Crystal record: TiCoNi3Si10 (R3m)

The starting structure is that of NiSi2 (Fm-3m), with 1/5 of the Ni replaced by Ti and 1/5 of the Ni replaced by Co in one ordered arrangement.

Our DFT code relaxed the cell in PBE, with our DFT code's soft PAW datasets, plane waves to 420 eV, Gaussian smearing of 0.1 eV. A copy was also relaxed with the machine-learned potential PET-OMat-S.

Computing times, on virtual CPUs of a shared Intel Xeon (Granite Rapids) server
Method | k-points | One run
PBE (our DFT code) | 9×9×9 | 3.3 min on 2 CPUs
r2SCAN (VASP) | 9×9×9 | not given
PET-OMat-S | n/a | under 1 s on 1 CPU
One run is the wall time to compute the 15-atom cell from scratch, at fixed geometry with those k-points, plus any analysis of its bands, orbitals and charges, which differs between methods.

The density of states is a broadened average over interpolated bands, and can be 20% or more from the value at the Fermi level itself. The properties listed below are for a state with no moment on Co or Ni.

The crystal is trigonal, R3m (No. 160, hexagonal axes), with a = 3.760 Å, c = 51.128 Å. Its sites are Si 3a (0, 0, 0.6480), 3a (0, 0, 0.9511), 3a (0, 0, 0.2516), 3a (0, 0, 0.5554), 3a (0, 0, 0.8554), 3a (0, 0, 0.1630), 3a (0, 0, 0.4382), 3a (0, 0, 0.7462), 3a (0, 0, 0.0437), 3a (0, 0, 0.3473); Ti 3a (0, 0, 0.7999); Co 3a (0, 0, 0.2071); Ni 3a (0, 0, 0.9976), 3a (0, 0, 0.6025), 3a (0, 0, 0.3930).

Property | PBE | PET-OMat-S
Formation energy (eV/atom) | −0.364 | −0.361
Volume per atom (Å³) | 13.91 | 13.85
Bulk modulus (GPa) | n/a | 138
Density of states within 0.4 eV of E_F (states/eV per atom) | 0.30 | n/a

It has no band gap in PBE.

At 0 K, PET-OMat-S finds no imaginary vibration in a supercell of 60 atoms.